Relaxed structures: ScCoBN

Films of ScCoBN with (100) faces were cut to different thicknesses. Each has the bulk's composition, and bare surfaces. Indices refer to the conventional cell of the ordered crystal (P4/nmm). The in-plane lattice was held at the bulk's, and all atoms relaxed.

The (100) surface of ScCoBN (P4/nmm), 4.9 Å film, relaxed in r2SCAN:
12
Lattice="3.304 0 0 0 7.2668 0 0 0 16.2898" pbc="T T F"
Co 1.652 7.242 6.449
B 0 1.244 6.581
N 0 2.645 6.574
Sc 0 4.723 6.621
Sc 1.652 2.458 8.145
N 1.652 4.625 8.145
B 1.652 6.138 8.145
Co 0 7.262 8.145
B 0 1.244 9.709
N 0 2.645 9.716
Sc 0 4.723 9.669
Co 1.652 7.242 9.841

The (100) surface of ScCoBN (P4/nmm), 4.9 Å film, relaxed in PBEsol:
12
Lattice="3.2897 0 0 0 7.2325 0 0 0 16.2898" pbc="T T F"
Co 1.645 7.213 6.449
B 0 1.238 6.574
N 0 2.64 6.579
Sc 0 4.703 6.643
Sc 1.645 2.44 8.145
N 1.645 4.593 8.145
B 1.645 6.1 8.145
Co 0 7.224 8.145
Sc 0 4.703 9.647
B 0 1.238 9.716
N 0 2.64 9.71
Co 1.645 7.213 9.841

The (100) surface of ScCoBN (P4/nmm), 6.6 Å film, relaxed in r2SCAN:
16
Lattice="3.304 0 0 0 7.2668 0 0 0 17.9348" pbc="T T F"
Co 1.652 0.029 6.402
B 0 1.233 6.581
N 0 2.652 6.617
Sc 0 4.741 6.684
Sc 1.652 2.451 8.08
N 1.652 4.636 8.095
B 1.652 6.147 8.096
Co 0 7.265 8.116
Co 1.652 0.002 9.819
B 0 1.119 9.838
N 0 2.631 9.84
Sc 0 4.816 9.855
Sc 1.652 2.526 11.25
N 1.652 4.615 11.318
B 1.652 6.034 11.354
Co 0 7.238 11.533

The (100) surface of ScCoBN (P4/nmm), 6.6 Å film, relaxed in PBEsol:
16
Lattice="3.2897 0 0 0 7.2325 0 0 0 17.9348" pbc="T T F"
Co 1.645 0.029 6.408
B 0 1.231 6.571
N 0 2.65 6.623
Sc 0 4.721 6.701
Sc 1.645 2.444 8.091
N 1.645 4.607 8.108
B 1.645 6.112 8.102
Co 0 7.231 8.117
Co 1.645 0.002 9.818
B 0 1.12 9.833
N 0 2.626 9.827
Sc 0 4.789 9.844
Sc 1.645 2.511 11.234
N 1.645 4.583 11.312
B 1.645 6.002 11.364
Co 0 7.203 11.527

The (100) surface of ScCoBN (P4/nmm), 8.2 Å film, relaxed in r2SCAN:
20
Lattice="3.304 0 0 0 7.2668 0 0 0 19.5797" pbc="T T F"
Co 1.652 0.012 6.389
B 0 1.234 6.572
N 0 2.642 6.608
Sc 0 4.719 6.676
Sc 1.652 2.452 8.139
N 1.652 4.631 8.123
B 1.652 6.143 8.086
Co 0 7.251 8.086
B 0 1.146 9.79
N 0 2.631 9.79
Sc 0 4.794 9.79
Co 1.652 7.254 9.79
Sc 1.652 2.452 11.44
N 1.652 4.631 11.456
B 1.652 6.143 11.494
Co 0 7.251 11.494
Sc 0 4.719 12.904
B 0 1.234 13.008
N 0 2.642 12.972
Co 1.652 0.012 13.191

The (100) surface of ScCoBN (P4/nmm), 8.2 Å film, relaxed in PBEsol:
20
Lattice="3.2897 0 0 0 7.2325 0 0 0 19.5797" pbc="T T F"
Co 1.645 0.014 6.402
B 0 1.233 6.577
N 0 2.64 6.618
Sc 0 4.7 6.702
N 1.645 4.599 8.137
B 1.645 6.104 8.093
Co 0 7.216 8.093
Sc 1.645 2.444 8.152
B 0 1.144 9.79
N 0 2.623 9.79
Sc 0 4.761 9.79
Co 1.645 7.217 9.79
Sc 1.645 2.444 11.428
N 1.645 4.599 11.443
B 1.645 6.104 11.486
Co 0 7.216 11.487
Sc 0 4.7 12.877
B 0 1.233 13.003
N 0 2.64 12.961
Co 1.645 0.014 13.178

The (100) surface of ScCoBN (P4/nmm), 9.9 Å film, relaxed in r2SCAN:
24
Lattice="3.304 0 0 0 7.2668 0 0 0 21.2246" pbc="T T F"
Co 1.652 0.032 6.377
B 0 1.248 6.558
N 0 2.658 6.614
Sc 0 4.737 6.682
Sc 1.652 2.466 8.129
N 1.652 4.645 8.12
B 1.652 6.156 8.074
Co 0 7.265 8.072
Co 1.652 0.006 9.766
B 0 1.147 9.778
N 0 2.64 9.813
Sc 0 4.802 9.837
Sc 1.652 2.465 11.388
N 1.652 4.627 11.412
B 1.652 6.119 11.446
Co 0 7.261 11.458
N 0 2.622 13.105
Sc 0 4.801 13.096
Co 1.652 0.002 13.152
B 0 1.11 13.151
Sc 1.652 2.53 14.542
N 1.652 4.608 14.611
B 1.652 6.019 14.667
Co 0 7.235 14.848

The (100) surface of ScCoBN (P4/nmm), 9.9 Å film, relaxed in PBEsol:
24
Lattice="3.2897 0 0 0 7.2325 0 0 0 21.2246" pbc="T T F"
Co 1.645 0.033 6.396
B 0 1.249 6.566
N 0 2.658 6.625
Sc 0 4.718 6.71
Co 0 0.001 8.086
Sc 1.645 2.46 8.15
N 1.645 4.617 8.14
B 1.645 6.12 8.086
Co 1.645 0.005 9.772
B 0 1.152 9.779
N 0 2.636 9.81
Sc 0 4.772 9.837
Sc 1.645 2.46 11.387
N 1.645 4.596 11.415
B 1.645 6.08 11.445
Co 0 7.227 11.452
B 0 1.113 13.138
N 0 2.616 13.084
Sc 0 4.772 13.075
Co 1.645 7.231 13.139
Sc 1.645 2.514 14.515
N 1.645 4.574 14.599
B 1.645 5.984 14.658
Co 0 7.199 14.829
